Relaxed structures from a DFT study of P on O's site in In2O3 (Ia-3)

They can include metastable forms and reference structures, such as a clean host or a free molecule. Learned potentials proposed many of the starting structures, and made any amorphous part.

A periodic cell (In32O47P, charge -1), relaxed in r2SCAN:
80
Lattice="0 0 -10.1568 0 10.1568 0 10.1568 0 0" pbc="T T T"
In 7.581 2.179 -10.128
In 2.531 2.896 -10.115
In 10.14 5.129 -10.124
In 0 10.14 -10.134
O 3.691 1.35 -9.193
O 6.488 3.74 -9.182
O 1.431 6.425 -9.184
O 8.72 8.807 -9.189
O 4.12 8.716 -8.853
O 9.166 1.43 -8.829
O 0.934 3.682 -8.819
O 6.045 6.491 -8.821
O 6.395 0.95 -8.741
O 3.741 4.117 -8.728
O 8.8 6.067 -8.715
O 1.344 9.135 -8.742
In 5.098 2.547 -7.97
In 0.006 7.607 -7.962
In 2.907 10.132 -7.666
In 2.192 5.098 -7.636
In 7.286 5.062 -7.609
In 7.937 10.155 -7.646
In 0.012 2.519 -7.293
In 5.078 7.612 -7.29
O 1.355 0.945 -6.68
O 4.177 1.4 -6.457
O 8.839 4.1 -6.504
O 3.755 6.043 -6.522
O 9.148 8.687 -6.456
O 6.421 9.163 -6.518
O 6.067 3.645 -6.417
O 0.965 6.503 -6.42
O 8.673 1.328 -6.14
O 1.473 3.774 -6.131
O 6.512 6.41 -6.062
O 3.669 8.808 -6.075
In 2.691 2.247 -5.213
In 10.136 10.041 -5.204
In 7.663 2.874 -5.059
In 0.024 5.039 -5.066
In 5.107 5.087 -5.082
In 2.557 7.243 -5.097
In 7.609 7.94 -5.072
In 5.12 10.137 -5.083
O 1.424 8.713 -4.155
O 6.575 1.328 -4.11
O 3.717 3.762 -4.139
O 8.749 6.431 -4.136
P 0.865 1.602 -3.789
O 3.881 0.933 -3.661
O 9.097 3.771 -3.69
O 1.352 5.99 -3.653
O 4.115 6.499 -3.744
O 6.05 8.706 -3.74
O 8.789 9.13 -3.658
O 6.401 4.116 -3.644
In 5.101 2.529 -2.897
In 0.015 7.604 -2.902
In 2.882 5.039 -2.552
In 7.928 5.135 -2.557
In 2.221 0 -2.534
In 7.302 10.152 -2.546
In 5.061 7.62 -2.208
In 10.058 2.656 -1.947
O 6.4 6.06 -1.423
O 3.726 9.179 -1.433
O 8.76 0.952 -1.339
O 6.042 1.428 -1.345
O 4.102 3.641 -1.345
O 1.345 4.187 -1.333
O 9.168 6.527 -1.338
O 0.964 8.708 -1.34
O 3.65 6.412 -0.981
O 6.487 8.817 -0.977
O 8.655 3.802 -0.882
O 1.407 1.347 -0.782
In 5.067 0.009 -0.032
In 5.068 5.076 -0.011
In 7.598 7.285 -0.001
In 2.527 7.949 -0.025

A periodic cell (In32O47P, charge +1), relaxed in r2SCAN:
80
Lattice="0 0 -10.1568 0 10.1568 0 10.1568 0 0" pbc="T T T"
In 7.561 2.164 -10.135
In 2.614 2.899 -10.122
In 0.008 5.137 -10.129
In 2.565 7.935 -10.13
In 5.085 10.141 -10.148
In 10.149 10.054 -10.101
O 3.687 1.347 -9.171
O 6.501 3.734 -9.203
O 1.423 6.436 -9.174
O 8.705 8.782 -9.159
O 9.198 1.42 -8.867
O 0.965 3.64 -8.879
O 6.035 6.506 -8.826
O 4.11 8.737 -8.807
O 6.398 0.959 -8.73
O 3.765 4.131 -8.729
O 8.813 6.059 -8.735
O 1.347 9.15 -8.714
In 5.085 2.544 -7.964
In 10.143 7.625 -7.945
In 2.237 5.139 -7.663
In 2.878 0.006 -7.626
In 7.261 5.091 -7.647
In 7.914 10.125 -7.645
In 10.154 2.542 -7.337
In 5.076 7.628 -7.274
O 1.34 0.979 -6.558
O 8.803 4.119 -6.559
O 3.752 6.08 -6.495
O 6.392 9.182 -6.487
O 4.129 1.439 -6.415
O 6.013 3.692 -6.448
O 1.005 6.591 -6.426
O 9.146 8.711 -6.408
O 8.639 1.344 -6.191
O 1.445 3.832 -6.199
O 6.521 6.422 -6.057
O 3.634 8.838 -6.044
In 2.6 2.325 -5.195
In 7.546 2.838 -5.205
In 0.015 5.147 -5.211
In 5.113 5.123 -5.075
In 2.55 7.314 -5.066
In 7.586 7.944 -5.061
In 5.036 10.149 -5.065
In 10.069 10.149 -5.138
O 6.464 1.33 -4.121
O 3.745 3.777 -4.131
O 8.735 6.332 -4.117
O 1.408 8.914 -4.08
O 9.38 3.425 -4.035
P 0.396 2.175 -3.935
O 3.604 1.006 -3.657
O 6.539 4.078 -3.69
O 1.335 6.058 -3.686
O 4.106 6.514 -3.733
O 6.014 8.737 -3.73
O 8.779 9.112 -3.643
In 5.082 2.542 -2.897
In -0.001 7.605 -2.888
In 2.87 5.065 -2.558
In 7.956 5.094 -2.527
In 2.257 10.076 -2.461
In 7.271 10.145 -2.54
In 5.085 7.599 -2.189
In 0.04 2.476 -1.653
O 6.026 1.409 -1.361
O 4.124 3.654 -1.362
O 6.417 6.036 -1.435
O 3.772 9.15 -1.398
O 8.766 0.875 -1.298
O 1.378 4.161 -1.325
O 9.179 6.499 -1.348
O 0.98 8.683 -1.327
O 8.689 3.759 -0.978
O 3.649 6.402 -0.974
O 6.504 8.804 -0.968
O 1.547 1.213 -0.852
In 5.083 5.081 -0.014
In 7.6 7.269 -0.001

A periodic cell (In32O47P, charge +3), relaxed in r2SCAN:
80
Lattice="0 0 -10.1568 0 10.1568 0 10.1568 0 0" pbc="T T T"
In 0.001 0.002 -10.086
In 7.618 2.207 -10.104
In 5.077 5.088 -10.146
In 2.574 7.923 -10.096
O 3.69 1.379 -9.299
O 6.517 3.756 -9.185
O 1.421 6.395 -9.184
O 8.729 8.784 -9.212
O 0.993 3.641 -8.844
O 8.812 5.971 -8.764
O 6.055 6.51 -8.807
O 4.134 8.735 -8.809
O 6.431 0.962 -8.72
O 3.742 4.11 -8.734
O 9.171 1.387 -8.622
O 1.303 9.212 -8.536
In 10.092 7.512 -8.056
In 5.127 2.591 -8.008
In 3.024 0.1 -7.765
In 2.235 5.123 -7.649
In 7.281 5.083 -7.614
In 7.921 10.073 -7.649
In 0.042 2.617 -7.267
In 5.091 7.611 -7.285
O 1.521 1.176 -6.633
O 4.246 1.426 -6.484
O 8.826 4.078 -6.485
O 3.785 6.074 -6.506
O 9.141 8.693 -6.497
O 6.354 9.203 -6.482
O 6.061 3.686 -6.412
O 0.985 6.695 -6.358
O 1.445 3.858 -6.055
O 6.554 6.445 -6.04
O 3.389 8.92 -6.021
In 0.911 9.431 -5.818
O 8.804 1.335 -5.591
In 2.741 2.36 -5.3
In 5.155 5.119 -5.062
In 10.14 5.178 -5.095
In 7.606 8.022 -5.082
In 5.009 0 -5.048
In 7.553 2.985 -5.011
In 2.67 7.136 -4.991
P 9.644 0.678 -4.359
O 6.38 1.393 -4.09
O 3.703 3.784 -4.138
O 8.795 6.629 -4.05
O 1.574 8.667 -3.904
O 3.485 1.045 -3.733
O 9.188 3.803 -3.746
O 4.191 6.473 -3.692
O 6.061 8.773 -3.727
O 8.787 9.601 -3.731
O 6.425 4.163 -3.601
O 1.379 5.975 -3.648
In 5.039 2.58 -2.866
In 0.134 7.531 -2.772
In 7.164 0.076 -2.463
In 2.882 5.049 -2.501
In 7.973 5.131 -2.514
In 2.273 10.066 -2.442
In 10.018 2.487 -2.253
In 5.112 7.601 -2.167
O 1.298 4.037 -1.474
O 6.432 6.055 -1.399
O 3.797 9.161 -1.388
O 8.747 0.923 -1.265
O 5.996 1.475 -1.318
O 4.091 3.671 -1.339
O 9.216 6.487 -1.311
O 0.993 8.71 -1.217
O 1.374 1.316 -1.119
O 8.707 3.703 -0.986
O 3.648 6.411 -0.954
O 6.519 8.816 -0.966
In 2.514 2.88 -0.054
In -0.001 5.006 -0.029
In 7.609 7.258 -0.002
In 5.126 10.154 -0.004

A periodic cell (In32O47P, atomic moments summing to 0.7 μB), relaxed in r2SCAN:
80
Lattice="0 0 -10.1568 0 10.1568 0 10.1568 0 0" pbc="T T T"
In 7.569 2.163 -10.128
In 2.567 2.893 -10.126
In -0.001 5.132 -10.119
In 10.152 10.11 -10.126
O 3.687 1.343 -9.195
O 6.496 3.729 -9.186
O 1.437 6.431 -9.184
O 8.721 8.791 -9.186
O 9.181 1.418 -8.84
O 0.955 3.657 -8.842
O 6.05 6.484 -8.824
O 4.121 8.711 -8.848
O 6.396 0.939 -8.744
O 3.755 4.115 -8.731
O 8.81 6.056 -8.718
O 1.348 9.142 -8.743
In 5.103 2.54 -7.974
In 0.005 7.604 -7.96
In 2.909 10.128 -7.665
In 2.215 5.114 -7.649
In 7.288 5.06 -7.619
In 7.926 10.131 -7.649
In 0.011 2.522 -7.304
In 5.084 7.606 -7.292
O 1.367 0.948 -6.641
O 4.178 1.391 -6.456
O 8.837 4.093 -6.506
O 3.761 6.048 -6.512
O 6.413 9.158 -6.507
O 6.06 3.645 -6.422
O 0.983 6.529 -6.414
O 9.148 8.681 -6.448
O 1.475 3.788 -6.159
O 8.674 1.316 -6.149
O 6.522 6.404 -6.063
O 3.657 8.809 -6.069
In 2.685 2.274 -5.239
In 10.127 10.059 -5.2
In 7.637 2.848 -5.096
In 0.036 5.055 -5.099
In 5.121 5.094 -5.081
In 2.562 7.268 -5.083
In 7.603 7.928 -5.072
In 5.086 10.123 -5.077
O 6.512 1.319 -4.117
O 3.734 3.76 -4.141
O 8.749 6.385 -4.127
O 1.437 8.81 -4.115
P 0.732 1.793 -3.883
O 3.743 0.958 -3.673
O 9.197 3.643 -3.738
O 6.456 4.093 -3.66
O 1.355 6.029 -3.662
O 4.119 6.497 -3.741
O 6.042 8.712 -3.739
O 8.795 9.123 -3.666
In 5.093 2.53 -2.899
In 0.008 7.602 -2.896
In 2.884 5.047 -2.557
In 7.961 5.09 -2.551
In 7.293 10.143 -2.551
In 2.206 0 -2.516
In 5.076 7.606 -2.201
In 10.098 2.6 -1.839
O 6.038 1.413 -1.359
O 4.113 3.641 -1.355
O 6.418 6.04 -1.436
O 3.734 9.175 -1.44
O 8.767 0.93 -1.334
O 1.358 4.174 -1.333
O 9.182 6.507 -1.344
O 0.964 8.718 -1.349
O 3.656 6.404 -0.983
O 6.498 8.806 -0.98
O 8.66 3.792 -0.887
O 1.455 1.3 -0.85
In 5.084 5.072 -0.016
In 7.603 7.267 -0.005
In 2.543 7.946 -0.024
In 5.072 10.148 -0.028

A periodic cell (In32O47P, charge +2, atomic moments summing to 0.7 μB), relaxed in r2SCAN:
80
Lattice="0 0 -10.1568 0 10.1568 0 10.1568 0 0" pbc="T T T"
In 7.569 2.179 -10.155
In 5.097 10.141 -10.154
In 2.626 2.906 -10.108
In 0.007 5.161 -10.112
In 7.593 7.279 -10.149
In 2.571 7.94 -10.125
In 10.153 10.071 -10.122
O 3.688 1.343 -9.183
O 6.506 3.744 -9.213
O 1.435 6.439 -9.159
O 8.718 8.795 -9.18
O 9.202 1.427 -8.882
O 6.415 0.964 -8.752
O 0.971 3.651 -8.836
O 6.033 6.51 -8.821
O 4.119 8.735 -8.813
O 3.76 4.129 -8.711
O 8.809 6.064 -8.723
O 1.345 9.173 -8.713
In 5.103 2.542 -7.998
In 10.152 7.625 -7.966
In 7.906 10.113 -7.665
In 2.224 5.122 -7.635
In 7.253 5.096 -7.646
In 2.897 10.151 -7.64
In 10.134 2.536 -7.331
In 5.067 7.617 -7.275
O 1.377 0.997 -6.516
O 4.179 1.409 -6.452
O 5.986 3.698 -6.459
O 8.787 4.108 -6.535
O 3.737 6.067 -6.484
O 6.391 9.174 -6.498
O 0.994 6.57 -6.428
O 9.137 8.683 -6.435
O 8.65 1.321 -6.181
O 1.405 3.784 -6.094
O 6.513 6.418 -6.052
O 3.624 8.829 -6.044
In 2.693 2.307 -5.262
In 7.486 2.816 -5.235
In 10.126 5.18 -5.208
In 10.093 10.092 -5.204
In 5.106 5.128 -5.068
In 2.543 7.303 -5.065
In 7.578 7.945 -5.07
In 5.04 10.123 -5.071
O 6.435 1.325 -4.126
O 3.715 3.77 -4.128
O 8.715 6.339 -4.1
O 1.401 8.922 -4.087
P 0.293 2.191 -3.957
O 9.307 3.375 -4.012
O 3.558 1.027 -3.695
O 6.528 4.076 -3.691
O 1.311 6.055 -3.683
O 4.097 6.516 -3.728
O 6.022 8.734 -3.732
O 8.797 9.149 -3.675
In 5.076 2.547 -2.886
In 10.143 7.616 -2.877
In 2.87 5.089 -2.547
In 7.92 5.116 -2.507
In 2.268 10.063 -2.463
In 7.274 10.151 -2.55
In 5.086 7.605 -2.187
In 0.076 2.54 -1.632
O 8.811 0.923 -1.364
O 6.039 1.414 -1.369
O 4.12 3.664 -1.36
O 6.399 6.049 -1.421
O 3.784 9.159 -1.405
O 1.389 4.19 -1.296
O 9.171 6.513 -1.34
O 0.988 8.69 -1.328
O 8.695 3.784 -0.976
O 3.648 6.414 -0.972
O 6.519 8.817 -0.978
O 1.552 1.237 -0.889
In 5.069 5.093 -0.001

A periodic cell (In32O47P, charge +5), relaxed in r2SCAN:
80
Lattice="0 0 -10.1568 0 10.1568 0 10.1568 0 0" pbc="T T T"
In 7.559 2.177 -10.155
In 10.146 5.12 -10.117
In 0.038 10.092 -10.14
O 1.423 6.461 -9.258
O 8.768 8.748 -9.274
O 3.666 1.322 -9.218
O 6.504 3.727 -9.207
O 6.409 0.943 -8.779
O 3.773 4.106 -8.768
O 6.048 6.49 -8.831
O 4.138 8.717 -8.834
O 9.138 1.329 -8.674
O 1.057 3.703 -8.672
O 8.828 6.026 -8.699
O 1.349 9.193 -8.704
In 5.1 2.531 -8.036
In 0.013 7.597 -8.034
In 2.335 5.258 -7.806
In 7.84 9.938 -7.824
In 7.25 5.078 -7.654
In 2.937 10.119 -7.661
In 0.003 2.529 -7.363
In 5.092 7.6 -7.299
O 4.24 1.344 -6.5
O 5.965 3.69 -6.467
O 8.784 4.022 -6.469
O 3.749 6.037 -6.506
O 1.019 6.458 -6.493
O 9.145 8.725 -6.515
O 6.432 9.172 -6.51
O 1.419 1.017 -6.432
O 6.533 6.413 -6.058
O 3.649 8.795 -6.056
O 9.26 1.631 -5.318
O 0.991 3.383 -5.328
In 0.153 9.834 -5.251
In 2.865 2.192 -5.227
In 7.384 2.913 -5.155
In 10.016 5.329 -5.199
In 5.114 5.143 -5.058
In 2.594 7.247 -5.063
In 7.58 7.959 -5.06
In 5.075 10.075 -5.065
P 0.098 2.455 -4.382
O 6.475 1.323 -4.174
O 3.694 3.757 -4.174
O 8.665 6.394 -4.059
O 1.509 8.855 -4.065
O 3.632 0.984 -3.677
O 9.28 3.504 -3.71
O 1.295 6.061 -3.705
O 4.109 6.496 -3.729
O 6.069 8.732 -3.731
O 8.891 9.177 -3.717
O 6.485 4.107 -3.647
In 5.088 2.539 -2.864
In 0.002 7.609 -2.822
In 7.323 10.14 -2.558
In 2.854 5.089 -2.549
In 7.908 5.12 -2.467
In 2.296 10.067 -2.473
In 5.102 7.6 -2.198
In 0.002 2.546 -1.794
O 6.076 1.404 -1.394
O 4.098 3.659 -1.391
O 6.39 6.051 -1.423
O 3.807 9.154 -1.431
O 8.84 0.95 -1.34
O 1.345 4.117 -1.325
O 9.179 6.483 -1.331
O 1.014 8.719 -1.334
O 1.491 1.296 -1.021
O 3.644 6.398 -0.987
O 6.55 8.816 -0.993
O 8.693 3.766 -0.92
In 2.623 2.876 -0.006
In 5.083 5.078 -0.036
In 7.587 7.245 -0.016
In 2.601 7.958 -0.014
In 5.102 10.132 -0.044

A periodic cell (In32O47P, charge +4, atomic moments summing to 0.7 μB), relaxed in r2SCAN:
80
Lattice="0 0 -10.1568 0 10.1568 0 10.1568 0 0" pbc="T T T"
In 5.08 5.087 -10.152
In 10.15 0.005 -10.105
In 7.603 2.208 -10.111
In 2.575 7.928 -10.099
O 3.683 1.384 -9.302
O 6.511 3.754 -9.185
O 1.412 6.411 -9.181
O 8.727 8.78 -9.229
O 0.994 3.644 -8.84
O 8.792 5.962 -8.767
O 6.05 6.509 -8.812
O 4.121 8.748 -8.812
O 6.422 0.958 -8.728
O 3.741 4.116 -8.734
O 9.171 1.384 -8.648
O 1.287 9.223 -8.492
In 10.056 7.492 -8.085
In 5.123 2.593 -8.012
In 3.032 0.122 -7.768
In 2.239 5.131 -7.653
In 7.907 10.061 -7.671
In 7.27 5.066 -7.616
In 0.048 2.604 -7.276
In 5.07 7.6 -7.298
O 1.467 1.112 -6.538
O 4.218 1.429 -6.492
O 8.826 4.057 -6.467
O 3.772 6.066 -6.494
O 9.144 8.708 -6.493
O 6.349 9.187 -6.495
O 6.058 3.669 -6.41
O 0.98 6.748 -6.353
O 1.446 3.846 -6.065
O 6.539 6.429 -6.056
O 3.385 8.904 -6.027
In 0.964 9.286 -5.966
O 8.8 1.271 -5.632
In 2.732 2.351 -5.284
In 5.017 0.002 -5.062
In 5.151 5.107 -5.068
In 10.153 5.158 -5.085
In 7.588 7.987 -5.103
In 7.551 2.979 -5.014
In 2.685 7.132 -4.969
P 9.587 0.644 -4.395
O 6.4 1.391 -4.101
O 3.697 3.783 -4.135
O 8.789 6.588 -4.065
O 1.487 8.732 -3.979
O 8.798 9.565 -3.778
O 3.509 1.038 -3.732
O 9.228 3.715 -3.729
O 4.201 6.472 -3.689
O 6.072 8.772 -3.735
O 6.438 4.158 -3.609
O 1.388 5.998 -3.644
In 5.044 2.583 -2.866
In 0.12 7.538 -2.788
In 7.147 0.075 -2.472
In 2.899 5.059 -2.498
In 7.969 5.128 -2.515
In 2.269 10.067 -2.469
In 10.038 2.563 -2.151
In 5.114 7.605 -2.167
O 1.311 4.077 -1.451
O 6.425 6.054 -1.41
O 3.784 9.164 -1.402
O 8.764 0.945 -1.338
O 6.001 1.477 -1.321
O 4.096 3.672 -1.34
O 9.214 6.499 -1.318
O 0.999 8.725 -1.24
O 1.372 1.335 -1.146
O 8.692 3.736 -0.954
O 3.65 6.418 -0.953
O 6.516 8.824 -0.972
In 2.529 2.899 -0.05
In 0.002 5.032 -0.016
In 7.592 7.251 -0.015
In 5.115 10.155 -0.014

A periodic cell (In32O47P, charge +5), relaxed in r2SCAN:
80
Lattice="0 0 -10.1568 0 10.1568 0 10.1568 0 0" pbc="T T T"
In 2.597 2.942 -10.155
In 5.074 0.035 -10.102
In 7.563 2.283 -10.116
In 5.13 5.103 -10.148
In 10.153 5.084 -10.086
In 7.638 7.32 -10.148
In 2.75 7.848 -9.958
In 0.114 0.136 -9.918
O 3.622 1.352 -9.219
O 6.521 3.797 -9.177
O 1.442 6.438 -9.184
O 8.793 8.881 -9.186
O 9.16 1.51 -8.854
O 0.995 3.645 -8.823
O 6.079 6.541 -8.827
O 4.197 8.77 -8.757
O 1.428 9.172 -8.777
O 6.431 1.011 -8.74
O 3.768 4.137 -8.738
O 8.82 6.072 -8.735
In 5.11 2.599 -7.989
In 10.152 7.587 -7.979
In 2.954 0.017 -7.626
In 7.917 0.006 -7.627
In 2.238 5.098 -7.627
In 7.29 5.091 -7.618
In 0.002 2.596 -7.273
In 5.113 7.59 -7.261
O 1.437 1.035 -6.461
O 4.201 1.418 -6.494
O 8.821 4.099 -6.497
O 3.771 6.05 -6.51
O 6.431 9.178 -6.499
O 6.077 3.639 -6.413
O 0.994 6.537 -6.429
O 9.152 8.663 -6.406
O 1.448 3.759 -6.066
O 6.524 6.392 -6.065
O 8.82 1.288 -6.045
O 3.634 8.837 -6.041
In 0.138 10.022 -5.366
In 2.766 2.358 -5.296
In 0.004 5.101 -5.153
In 7.635 2.846 -5.1
In 5.138 5.092 -5.092
In 2.594 7.254 -5.108
In 7.565 7.907 -5.125
In 5.07 10.149 -5.14
O 6.419 1.345 -4.124
O 3.714 3.785 -4.125
O 8.748 6.467 -4.113
O 1.391 8.833 -4.063
O 9.307 3.618 -3.775
O 6.031 8.696 -3.777
O 3.61 1.071 -3.746
O 6.503 4.103 -3.675
O 1.408 5.993 -3.713
O 4.14 6.514 -3.745
O 8.789 9.322 -3.486
In 5.102 2.629 -2.89
In 0.087 7.373 -2.909
P 9.758 0.107 -2.669
In 6.905 0.005 -2.536
In 2.96 5.102 -2.545
In 7.961 5.086 -2.536
In 2.368 10.148 -2.548
In 0.113 2.819 -2.159
In 5.102 7.555 -2.193
O 8.806 0.882 -1.677
O 0.353 9.221 -1.689
O 1.412 4.234 -1.368
O 6.479 6.071 -1.418
O 6.037 1.486 -1.306
O 4.144 3.683 -1.348
O 9.256 6.492 -1.323
O 3.638 9.122 -1.346
O 1.393 1.412 -1.129
O 8.75 3.701 -0.975
O 3.703 6.412 -0.96
O 6.426 8.831 -0.953

A periodic cell (In64O95P, charge +1), relaxed in r2SCAN:
160
Lattice="-10.1568 -10.1568 0 -10.1568 0 -10.1568 0 -10.1568 -10.1568" pbc="T T T"
O -11.565 -11.513 -19.377
O -14.255 -13.822 -18.988
O -16.56 -16.214 -18.933
In -12.376 -10.188 -17.859
In -13.029 -15.242 -17.777
In -10.162 -7.614 -17.553
In -15.225 -12.702 -17.445
O -8.833 -9.174 -16.751
O -16.557 -14.265 -16.691
O -13.895 -11.137 -16.686
O -16.204 -18.881 -16.591
O -14.261 -16.663 -16.59
O -11.145 -11.589 -16.596
O -18.873 -16.496 -16.392
O -11.674 -8.808 -16.395
O -13.797 -13.9 -16.22
In -7.576 -7.843 -15.369
In -17.748 -13.046 -15.252
In -10.246 -10.147 -15.315
In -12.702 -17.439 -15.242
In -15.209 -15.218 -15.247
In -12.711 -12.362 -15.242
In -15.226 -10.167 -15.245
In -5.125 -10.161 -15.234
O -13.865 -18.981 -14.289
O -16.608 -16.548 -14.299
O -11.577 -13.898 -14.284
O -13.788 -8.825 -14.282
O -8.744 -11.376 -14.244
O -10.925 -6.742 -14.236
P -9.77 -7.981 -14.099
O -11.116 -16.662 -13.924
O -18.986 -14.321 -13.858
O -16.213 -13.815 -13.905
O -14.274 -11.584 -13.904
O -13.882 -16.215 -13.821
O -8.802 -14.205 -13.816
O -11.527 -11.156 -13.814
O -6.557 -9.158 -13.82
In -15.251 -17.774 -13.058
In -10.171 -12.675 -13.047
In -17.45 -15.261 -12.715
In -12.352 -15.234 -12.72
In -13.031 -10.168 -12.691
In -2.888 -10.168 -12.726
In -12.355 -5.067 -12.685
In -7.9 -10.231 -12.614
In -10.15 -17.784 -12.394
In -15.244 -12.701 -12.37
In -5.057 -12.716 -12.354
In -10.116 -7.682 -11.808
O -8.805 -16.21 -11.651
O -11.501 -19.35 -11.648
O -13.899 -14.268 -11.604
O -6.375 -11.167 -11.563
O -16.576 -11.134 -11.596
O -11.134 -13.8 -11.52
O -19.34 -11.61 -11.526
O -9.171 -11.611 -11.476
O -14.263 -8.74 -11.509
O -4.126 -8.748 -11.53
O -6.052 -6.511 -11.511
O -11.12 -3.675 -11.508
O -11.538 -9.286 -11.414
O -8.781 -6 -11.441
O -11.58 -16.579 -11.172
O -16.674 -13.906 -11.149
O -6.49 -13.912 -11.134
O -13.82 -11.505 -11.134
O -3.636 -11.508 -11.14
O -11.625 -6.405 -11.129
O -8.612 -8.933 -10.991
In -7.606 -17.443 -10.214
In -15.236 -15.226 -10.182
In -10.156 -15.242 -10.215
In -12.706 -13.045 -10.179
In -17.77 -12.358 -10.174
In -15.243 -10.169 -10.17
In -5.057 -10.167 -10.159
In -2.541 -7.957 -10.212
In -15.222 -5.092 -10.172
In -12.695 -2.885 -10.159
In -7.589 -12.385 -10.136
In -10.158 -10.255 -10.068
In -12.746 -8.005 -10.106
In -7.546 -7.252 -10.09
In -10.137 -5.018 -10.101
O -8.749 -13.9 -9.231
O -16.651 -8.811 -9.213
O -6.471 -8.822 -9.169
O -13.798 -6.425 -9.191
O -3.659 -6.423 -9.227
O -11.618 -11.523 -9.144
O -8.702 -3.725 -9.149
O -9.178 -16.663 -8.921
O -0.97 -8.744 -8.917
O -11.498 -14.276 -8.775
O -14.28 -13.802 -8.834
O -16.21 -11.581 -8.824
O -6.036 -11.586 -8.822
O -3.734 -9.182 -8.775
O -11.115 -8.736 -8.793
O -9.19 -6.514 -8.801
O -8.82 -0.968 -8.777
O -8.801 -11.175 -8.695
O -13.916 -9.21 -8.708
O -6.395 -6.025 -8.71
O -11.49 -4.092 -8.72
In -10.185 -12.717 -7.969
In -15.24 -7.613 -7.971
In -5.06 -7.625 -7.975
In -10.133 -2.517 -7.96
In -7.925 -15.196 -7.715
In -17.447 -10.149 -7.656
In -2.896 -5.065 -7.672
In -12.372 -10.162 -7.583
In -7.261 -10.162 -7.611
In -7.945 -5.07 -7.589
In -10.15 -7.623 -7.253
In -5.087 -2.532 -7.284
O -1.35 -6.039 -6.595
O -9.147 -13.75 -6.463
O -13.919 -11.131 -6.489
O -8.806 -9.192 -6.508
O -4.139 -6.469 -6.459
O -11.49 -6.054 -6.511
O -6.416 -4.082 -6.49
O -11.141 -11.606 -6.408
O -6.026 -8.731 -6.421
O -9.184 -3.628 -6.405
O -6.493 -11.498 -6.055
O -3.642 -3.738 -6.066
O -6.532 -1.322 -6.06
O -11.585 -8.834 -6.026
O -8.715 -6.41 -6.033
In -10.143 -15.178 -5.238
In -2.599 -7.318 -5.227
In -12.707 -12.374 -5.077
In -10.148 -10.183 -5.086
In -7.598 -7.962 -5.084
In -10.152 -5.068 -5.083
In -5.06 -5.058 -5.088
In -7.625 -2.839 -5.07
O -8.726 -11.525 -4.122
O -6.449 -6.415 -4.129
O -1.42 -3.835 -4.124
O -9.177 -8.751 -3.767
O -11.504 -11.189 -3.663
O -6.405 -9.185 -3.662
O -3.617 -6.077 -3.703
O -6.034 -3.646 -3.746
O -4.13 -1.426 -3.746
In -10.137 -12.735 -2.904
In -5.047 -7.624 -2.904
In -7.95 -10.171 -2.565
In -7.262 -5.075 -2.567
O -6.02 -6.504 -1.376
O -3.731 -4.122 -1.435
O -8.724 -8.829 -1.014
In -10.156 -10.166 -0.059
